Relaxed structures: TaS2

In TaS2, one Ta atom in 8 (site 2 of 2) was replaced by As or Ce. All runs used one cell of 24 atoms, in which the atoms and the lattice relaxed.

As substituting for Ta (site 2 of 2) in TaS2 (R3m), 1 in 8, relaxed in r2SCAN+D3(BJ) (our DFT code):
{"group": "R3m", "cell": {"a": 6.741, "c": 36.088}, "sites": [["As", "3a", 0, 0, 0.1828], ["S", "3a", 0, 0, 0.2916], ["S", "3a", 0, 0, 0.4538], ["S", "3a", 0, 0, 0.5363], ["S", "3a", 0, 0, 0.709], ["S", "9b", 0.0003, 0.5002, 0.7086], ["S", "9b", 0.0008, 0.5004, 0.2915], ["S", "9b", 0.0016, 0.5008, 0.4555], ["S", "9b", 0.0246, 0.5123, 0.5441], ["Ta", "3a", 0, 0, 0.9998], ["Ta", "9b", 0.1669, 0.3337, 0.3336], ["Ta", "9b", 0.1764, 0.3528, 0.4952]]}

As substituting for Ta (site 2 of 2) in TaS2 (R3m), 1 in 8, relaxed in rVV10 (VASP):
{"group": "R3m", "cell": {"a": 6.844, "c": 36.202}, "sites": [["As", "3a", 0, 0, 0.1829], ["S", "3a", 0, 0, 0.2911], ["S", "3a", 0, 0, 0.4533], ["S", "3a", 0, 0, 0.5368], ["S", "3a", 0, 0, 0.7095], ["S", "9b", 0.0004, 0.5002, 0.7091], ["S", "9b", 0.0009, 0.5005, 0.291], ["S", "9b", 0.0016, 0.5008, 0.455], ["S", "9b", 0.0271, 0.5135, 0.5447], ["Ta", "3a", 0, 0, 0.9998], ["Ta", "9b", 0.1669, 0.3338, 0.3336], ["Ta", "9b", 0.1761, 0.3522, 0.4951]]}

As substituting for Ta (site 2 of 2) in TaS2 (R3m), 1 in 8, relaxed in BEEF-vdW (VASP):
{"group": "R3m", "cell": {"a": 6.795, "c": 38.75}, "sites": [["As", "3a", 0, 0, 0.1816], ["S", "3a", 0, 0, 0.2941], ["S", "3a", 0, 0, 0.4565], ["S", "3a", 0, 0, 0.534], ["S", "3a", 0, 0, 0.7063], ["S", "9b", 0.0002, 0.5001, 0.7061], ["S", "9b", 0.0005, 0.5003, 0.294], ["S", "9b", 0.0029, 0.5015, 0.4582], ["S", "9b", 0.0262, 0.5131, 0.5414], ["Ta", "3a", 0, 0, 0.9999], ["Ta", "9b", 0.1667, 0.3335, 0.3335], ["Ta", "9b", 0.1762, 0.3524, 0.4955]]}

As substituting for Ta (site 2 of 2) in TaS2 (R3m), 1 in 8, relaxed in HSE06+D3(BJ) (our DFT code):
{"group": "R3m", "cell": {"a": 6.639, "c": 34.711}, "sites": [["As", "3a", 0, 0, 0.8179], ["S", "3a", 0, 0, 0.2888], ["S", "3a", 0, 0, 0.4619], ["S", "3a", 0, 0, 0.5476], ["S", "3a", 0, 0, 0.7103], ["S", "9b", 0.0012, 0.5006, 0.546], ["S", "9b", 0.1668, 0.3336, 0.6228], ["S", "9b", 0.1672, 0.3343, 0.0438], ["S", "9b", 0.1787, 0.3574, 0.7877], ["Ta", "3a", 0, 0, 0.0003], ["Ta", "9b", 0.0007, 0.5004, 0.9997], ["Ta", "9b", 0.0184, 0.5092, 0.8381]]}

As substituting for Ta (site 2 of 2) in TaS2 (R3m), 1 in 8, relaxed in rev-vdW-DF2 (CP2K):
{"group": "R3m", "cell": {"a": 6.731, "c": 35.608}, "sites": [["As", "3a", 0, 0, 0.8203], ["S", "3a", 0, 0, 0.29], ["S", "3a", 0, 0, 0.4618], ["S", "3a", 0, 0, 0.5465], ["S", "3a", 0, 0, 0.7094], ["S", "9b", 0.1668, 0.3336, 0.6237], ["S", "9b", 0.1671, 0.3342, 0.0427], ["S", "9b", 0.1686, 0.3373, 0.8787], ["S", "9b", 0.1796, 0.3591, 0.7886], ["Ta", "3a", 0, 0, 0.0001], ["Ta", "9b", 0.0003, 0.5002, 0.9997], ["Ta", "9b", 0.0159, 0.5079, 0.8375]]}

Ce substituting for Ta (site 2 of 2) in TaS2 (R3m), 1 in 8, relaxed in r2SCAN+D3(BJ) (our DFT code):
{"group": "R3m", "cell": {"a": 6.836, "c": 35.891}, "sites": [["Ce", "3a", 0, 0, 0.8327], ["S", "3a", 0, 0, 0.2918], ["S", "3a", 0, 0, 0.4598], ["S", "3a", 0, 0, 0.5423], ["S", "3a", 0, 0, 0.7082], ["S", "9b", 0.0002, 0.5001, 0.7081], ["S", "9b", 0.0004, 0.5002, 0.2917], ["S", "9b", 0.1772, 0.3544, 0.8787], ["S", "9b", 0.1803, 0.3606, 0.7892], ["Ta", "3a", 0, 0, 0.9998], ["Ta", "9b", 0, 0.5, 0.9999], ["Ta", "9b", 0.0167, 0.5084, 0.8345]]}

Ce substituting for Ta (site 2 of 2) in TaS2 (R3m), 1 in 8, relaxed in rVV10 (VASP):
{"group": "R3m", "cell": {"a": 6.934, "c": 35.954}, "sites": [["Ce", "3a", 0, 0, 0.1675], ["S", "3a", 0, 0, 0.2911], ["S", "3a", 0, 0, 0.4569], ["S", "3a", 0, 0, 0.5408], ["S", "3a", 0, 0, 0.7087], ["S", "9b", 0.0209, 0.5104, 0.4541], ["S", "9b", 0.0281, 0.5141, 0.5447], ["S", "9b", 0.1668, 0.3336, 0.6246], ["S", "9b", 0.1669, 0.3338, 0.0423], ["Ta", "3a", 0, 0, 0.0002], ["Ta", "9b", 0, 0.5, 0], ["Ta", "9b", 0.174, 0.3481, 0.4987]]}

Ce substituting for Ta (site 2 of 2) in TaS2 (R3m), 1 in 8, relaxed in BEEF-vdW (VASP):
{"group": "R3m", "cell": {"a": 6.89, "c": 38.473}, "sites": [["Ce", "3a", 0, 0, 0.8335], ["S", "3a", 0, 0, 0.2943], ["S", "3a", 0, 0, 0.4619], ["S", "3a", 0, 0, 0.5397], ["S", "3a", 0, 0, 0.7058], ["S", "9b", 0.0001, 0.5, 0.7058], ["S", "9b", 0.0001, 0.5001, 0.2942], ["S", "9b", 0.1788, 0.3576, 0.876], ["S", "9b", 0.18, 0.36, 0.7919], ["Ta", "3a", 0, 0, 0], ["Ta", "9b", 0.0001, 0.5, 0], ["Ta", "9b", 0.0159, 0.508, 0.8342]]}

Ce substituting for Ta (site 2 of 2) in TaS2 (R3m), 1 in 8, relaxed in HSE06+D3(BJ) (our DFT code):
{"group": "R3m", "cell": {"a": 6.72, "c": 34.555}, "sites": [["Ce", "3a", 0, 0, 0.1675], ["S", "3a", 0, 0, 0.2897], ["S", "3a", 0, 0, 0.4559], ["S", "3a", 0, 0, 0.5416], ["S", "3a", 0, 0, 0.7103], ["S", "9b", 0.0175, 0.5088, 0.4528], ["S", "9b", 0.0259, 0.5129, 0.5459], ["S", "9b", 0.1668, 0.3337, 0.6232], ["S", "9b", 0.167, 0.3339, 0.0438], ["Ta", "3a", 0, 0, 0.0002], ["Ta", "9b", 0.0001, 0.5001, 0.0001], ["Ta", "9b", 0.175, 0.35, 0.4986]]}

Ce substituting for Ta (site 2 of 2) in TaS2 (R3m), 1 in 8, relaxed in rev-vdW-DF2 (CP2K):
{"group": "R3m", "cell": {"a": 6.817, "c": 35.485}, "sites": [["Ce", "3a", 0, 0, 0.1677], ["S", "3a", 0, 0, 0.2909], ["S", "3a", 0, 0, 0.4564], ["S", "3a", 0, 0, 0.5411], ["S", "3a", 0, 0, 0.7092], ["S", "9b", 0.0217, 0.5109, 0.4536], ["S", "9b", 0.0304, 0.5152, 0.5451], ["S", "9b", 0.1669, 0.3337, 0.6243], ["S", "9b", 0.167, 0.3339, 0.0427], ["Ta", "3a", 0, 0, 0.0003], ["Ta", "9b", 0.1668, 0.3336, 0.3334], ["Ta", "9b", 0.1737, 0.3475, 0.4986]]}
